Relaxed structures: NaBF4

Films of NaBF4 with (001) faces were cut to different thicknesses. Each has the bulk's composition, and bare surfaces. The in-plane lattice was held at the bulk's, and all atoms relaxed.

The (001) surface of NaBF4 (Cmcm), 3.4 Å film, relaxed in r2SCAN (VASP):
6
Lattice="4.5246 -0.0055 0 -0.4756 4.4995 0 0 0 15.2786" pbc="T T F"
F 1.197 1.328 6.501
B 0.657 0.729 7.639
F 3.765 0.848 7.639
Na 2.598 2.883 7.639
F 0.453 3.833 7.639
F 1.197 1.328 8.777

The (001) surface of NaBF4 (Cmcm), 3.4 Å film, relaxed in PBEsol (GPAW):
6
Lattice="4.6033 0.0005 0 -0.4778 4.5785 0 0 0 15.2786" pbc="T T F"
F 1.213 1.347 6.499
B 0.671 0.744 7.639
F 3.857 0.874 7.639
Na 2.628 2.917 7.639
F 0.469 3.927 7.639
F 1.213 1.347 8.779

The (001) surface of NaBF4 (Cmcm), 6.9 Å film, relaxed in PBEsol (GPAW):
12
Lattice="4.6033 0.0005 0 -0.4778 4.5785 0 0 0 18.7049" pbc="T T F"
F 1.295 1.437 6.502
F 3.891 0.914 7.522
F 0.504 3.965 7.522
B 0.694 0.77 7.564
Na 2.705 3.002 7.659
F 1.186 1.316 8.778
F 2.94 3.263 9.927
Na 1.421 1.577 11.046
B 3.432 3.809 11.141
F 3.621 0.614 11.183
F 0.234 3.665 11.183
F 2.831 3.142 12.203

The (001) surface of NaBF4 (Cmcm), 10.3 Å film, relaxed in r2SCAN (VASP):
18
Lattice="4.5246 -0.0055 0 -0.4756 4.4995 0 0 0 22.1312" pbc="T T F"
F 1.215 1.348 6.56
B 0.634 0.704 7.645
F 3.752 0.838 7.621
F 0.443 3.819 7.621
Na 2.607 2.894 7.706
F 1.145 1.27 8.836
F 2.889 3.206 9.926
F 3.616 0.693 11.066
Na 1.418 1.574 11.066
F 0.313 3.669 11.066
B 3.442 3.82 11.066
F 2.889 3.206 12.206
F 1.145 1.27 13.296
Na 2.607 2.894 14.426
B 0.634 0.704 14.487
F 3.752 0.838 14.51
F 0.443 3.819 14.51
F 1.215 1.348 15.571

The (001) surface of NaBF4 (Cmcm), 10.3 Å film, relaxed in PBEsol (GPAW):
18
Lattice="4.6033 0.0005 0 -0.4778 4.5785 0 0 0 22.1312" pbc="T T F"
F 1.259 1.397 6.501
F 3.864 0.883 7.544
F 0.476 3.934 7.544
B 0.667 0.74 7.576
Na 2.672 2.965 7.654
F 1.171 1.299 8.777
F 2.909 3.229 9.926
F 3.641 0.64 11.066
Na 1.406 1.561 11.066
F 0.258 3.688 11.066
B 3.464 3.845 11.066
F 2.909 3.229 12.206
F 1.171 1.299 13.354
Na 2.672 2.965 14.478
B 0.667 0.74 14.555
F 3.864 0.883 14.587
F 0.476 3.934 14.587
F 1.259 1.397 15.63

The (001) surface of NaBF4 (Cmcm), 13.7 Å film, relaxed in r2SCAN (VASP):
24
Lattice="4.5246 -0.0055 0 -0.4756 4.4995 0 0 0 25.5576" pbc="T T F"
F 1.231 1.366 6.583
F 3.767 0.854 7.639
F 0.458 3.835 7.639
B 0.649 0.72 7.666
Na 2.627 2.916 7.718
F 1.156 1.283 8.859
F 2.898 3.216 9.941
F 3.62 0.696 11.094
Na 1.425 1.582 11.095
F 0.316 3.673 11.094
B 3.444 3.823 11.087
F 2.886 3.203 12.22
F 1.163 1.291 13.338
B 0.605 0.671 14.471
F 3.733 0.821 14.464
Na 2.624 2.912 14.463
F 0.429 3.798 14.464
F 1.151 1.278 15.617
F 2.893 3.211 16.699
Na 1.422 1.578 17.839
F 3.591 0.659 17.919
F 0.282 3.64 17.919
B 3.4 3.774 17.892
F 2.818 3.128 18.975

The (001) surface of NaBF4 (Cmcm), 13.7 Å film, relaxed in PBEsol (GPAW):
24
Lattice="4.6033 0.0005 0 -0.4778 4.5785 0 0 0 25.5576" pbc="T T F"
F 1.285 1.427 6.476
B 0.689 0.764 7.544
F 3.885 0.907 7.505
F 0.498 3.959 7.505
Na 2.694 2.99 7.632
F 1.185 1.316 8.752
F 2.927 3.249 9.912
F 3.655 0.654 11.066
Na 1.422 1.579 11.05
F 0.271 3.703 11.066
B 3.476 3.858 11.061
F 2.916 3.236 12.193
F 1.21 1.343 13.364
B 0.649 0.721 14.497
F 3.855 0.876 14.491
Na 2.703 3 14.507
F 0.471 3.925 14.491
F 1.198 1.33 15.645
F 2.94 3.263 16.806
Na 1.432 1.589 17.926
B 3.437 3.815 18.014
F 3.627 0.62 18.053
F 0.24 3.672 18.053
F 2.84 3.152 19.082
